Relaxed structures: Ba2InGa3Ge4

In Ba2InGa3Ge4, one In atom in 4 was replaced by Zn or Cd. All runs used one cell of 40 atoms, in which the atoms and the lattice relaxed.

Ba2InGa3Ge4 (P-4m2), relaxed in r2SCAN:
{"group": "P-4m2", "cell": {"a": 4.876, "c": 10.105}, "sites": [["Ba", "2g", 0, 0.5, 0.2603], ["Ga", "1b", 0.5, 0.5, 0], ["Ga", "2g", 0, 0.5, 0.6112], ["Ge", "1c", 0.5, 0.5, 0.5], ["Ge", "1d", 0, 0, 0.5], ["Ge", "2g", 0, 0.5, 0.8678], ["In", "1a", 0, 0, 0]]}

Ba2InGa3Ge4 (P-4m2), relaxed in PBEsol:
{"group": "P-4m2", "cell": {"a": 4.831, "c": 9.986}, "sites": [["Ba", "2g", 0, 0.5, 0.2598], ["Ga", "1b", 0.5, 0.5, 0], ["Ga", "2g", 0, 0.5, 0.6115], ["Ge", "1c", 0.5, 0.5, 0.5], ["Ge", "1d", 0, 0, 0.5], ["Ge", "2g", 0, 0.5, 0.8679], ["In", "1a", 0, 0, 0]]}

Ba2InGa3Ge4 (P-4m2), relaxed in r2SCAN+rVV10:
{"group": "P-4m2", "cell": {"a": 4.851, "c": 10.037}, "sites": [["Ba", "2g", 0, 0.5, 0.2598], ["Ga", "1b", 0.5, 0.5, 0], ["Ga", "2g", 0, 0.5, 0.6114], ["Ge", "1c", 0.5, 0.5, 0.5], ["Ge", "1d", 0, 0, 0.5], ["Ge", "2g", 0, 0.5, 0.8678], ["In", "1a", 0, 0, 0]]}

Zn substituting for In in Ba2InGa3Ge4 (P-4m2), 1 in 4, relaxed in r2SCAN:
{"group": "I-4m2", "cell": {"a": 9.698, "c": 20.118}, "sites": [["Ba", "8i", 0, 0.2465, 0.128], ["Ba", "8i", 0, 0.2501, 0.6304], ["Ga", "8g", 0.2483, 0.2483, 0], ["Ga", "8i", 0, 0.2499, 0.8071], ["Ga", "8i", 0, 0.251, 0.3059], ["Ge", "2c", 0, 0.5, 0.25], ["Ge", "2d", 0, 0.5, 0.75], ["Ge", "4e", 0, 0, 0.2502], ["Ge", "8h", 0.2497, 0.2503, 0.25], ["Ge", "8i", 0, 0.2392, 0.936], ["Ge", "8i", 0, 0.2505, 0.4342], ["In", "2b", 0, 0, 0.5], ["In", "4f", 0, 0.5, 0.5024], ["Zn", "2a", 0, 0, 0]]}

Zn substituting for In in Ba2InGa3Ge4 (P-4m2), 1 in 4, relaxed in PBEsol:
{"group": "I-4m2", "cell": {"a": 9.611, "c": 19.885}, "sites": [["Ba", "8i", 0, 0.247, 0.1275], ["Ba", "8i", 0, 0.2498, 0.6302], ["Ga", "8g", 0.249, 0.249, 0], ["Ga", "8i", 0, 0.2501, 0.8075], ["Ga", "8i", 0, 0.2508, 0.3059], ["Ge", "2c", 0, 0.5, 0.25], ["Ge", "2d", 0, 0.5, 0.75], ["Ge", "4e", 0, 0, 0.2499], ["Ge", "8h", 0.2499, 0.2501, 0.25], ["Ge", "8i", 0, 0.2378, 0.9364], ["Ge", "8i", 0, 0.2507, 0.4342], ["In", "2b", 0, 0, 0.5], ["In", "4f", 0, 0.5, 0.503], ["Zn", "2a", 0, 0, 0]]}

Zn substituting for In in Ba2InGa3Ge4 (P-4m2), 1 in 4, relaxed in r2SCAN+rVV10:
{"group": "I-4m2", "cell": {"a": 9.65, "c": 19.987}, "sites": [["Ba", "8i", 0, 0.2466, 0.1277], ["Ba", "8i", 0, 0.2501, 0.6301], ["Ga", "8g", 0.2484, 0.2484, 0], ["Ga", "8i", 0, 0.25, 0.8072], ["Ga", "8i", 0, 0.2509, 0.3059], ["Ge", "2c", 0, 0.5, 0.25], ["Ge", "2d", 0, 0.5, 0.75], ["Ge", "4e", 0, 0, 0.2501], ["Ge", "8h", 0.2497, 0.2503, 0.25], ["Ge", "8i", 0, 0.2391, 0.9361], ["Ge", "8i", 0, 0.2506, 0.4342], ["In", "2b", 0, 0, 0.5], ["In", "4f", 0, 0.5, 0.5024], ["Zn", "2a", 0, 0, 0]]}

Cd substituting for In in Ba2InGa3Ge4 (P-4m2), 1 in 4, relaxed in r2SCAN:
{"group": "I-4m2", "cell": {"a": 9.725, "c": 20.215}, "sites": [["Ba", "8i", 0, 0.2484, 0.129], ["Ba", "8i", 0, 0.2499, 0.6306], ["Cd", "2a", 0, 0, 0], ["Ga", "8g", 0.2492, 0.2492, 0], ["Ga", "8i", 0, 0.2504, 0.3055], ["Ga", "8i", 0, 0.2512, 0.806], ["Ge", "2c", 0, 0.5, 0.25], ["Ge", "2d", 0, 0.5, 0.75], ["Ge", "4e", 0, 0, 0.2496], ["Ge", "8h", 0.2497, 0.2503, 0.25], ["Ge", "8i", 0, 0.2491, 0.9337], ["Ge", "8i", 0, 0.2498, 0.4337], ["In", "2b", 0, 0, 0.5], ["In", "4f", 0, 0.5, 0.5009]]}

Cd substituting for In in Ba2InGa3Ge4 (P-4m2), 1 in 4, relaxed in PBEsol:
{"group": "I-4m2", "cell": {"a": 9.634, "c": 19.984}, "sites": [["Ba", "8i", 0, 0.2487, 0.1286], ["Ba", "8i", 0, 0.2498, 0.6303], ["Cd", "2a", 0, 0, 0], ["Ga", "8g", 0.2494, 0.2494, 0], ["Ga", "8i", 0, 0.2502, 0.3056], ["Ga", "8i", 0, 0.251, 0.8062], ["Ge", "2c", 0, 0.5, 0.25], ["Ge", "2d", 0, 0.5, 0.75], ["Ge", "4e", 0, 0, 0.2495], ["Ge", "8h", 0.2498, 0.2502, 0.25], ["Ge", "8i", 0, 0.2481, 0.9339], ["Ge", "8i", 0, 0.2499, 0.4338], ["In", "2b", 0, 0, 0.5], ["In", "4f", 0, 0.5, 0.501]]}

Cd substituting for In in Ba2InGa3Ge4 (P-4m2), 1 in 4, relaxed in r2SCAN+rVV10:
{"group": "I-4m2", "cell": {"a": 9.676, "c": 20.081}, "sites": [["Ba", "8i", 0, 0.2485, 0.1287], ["Ba", "8i", 0, 0.2497, 0.6303], ["Cd", "2a", 0, 0, 0], ["Ga", "8g", 0.2492, 0.2492, 0], ["Ga", "8i", 0, 0.2503, 0.3055], ["Ga", "8i", 0, 0.2512, 0.8061], ["Ge", "2c", 0, 0.5, 0.25], ["Ge", "2d", 0, 0.5, 0.75], ["Ge", "4e", 0, 0, 0.2496], ["Ge", "8h", 0.2498, 0.2502, 0.25], ["Ge", "8i", 0, 0.249, 0.9337], ["Ge", "8i", 0, 0.2499, 0.4337], ["In", "2b", 0, 0, 0.5], ["In", "4f", 0, 0.5, 0.501]]}
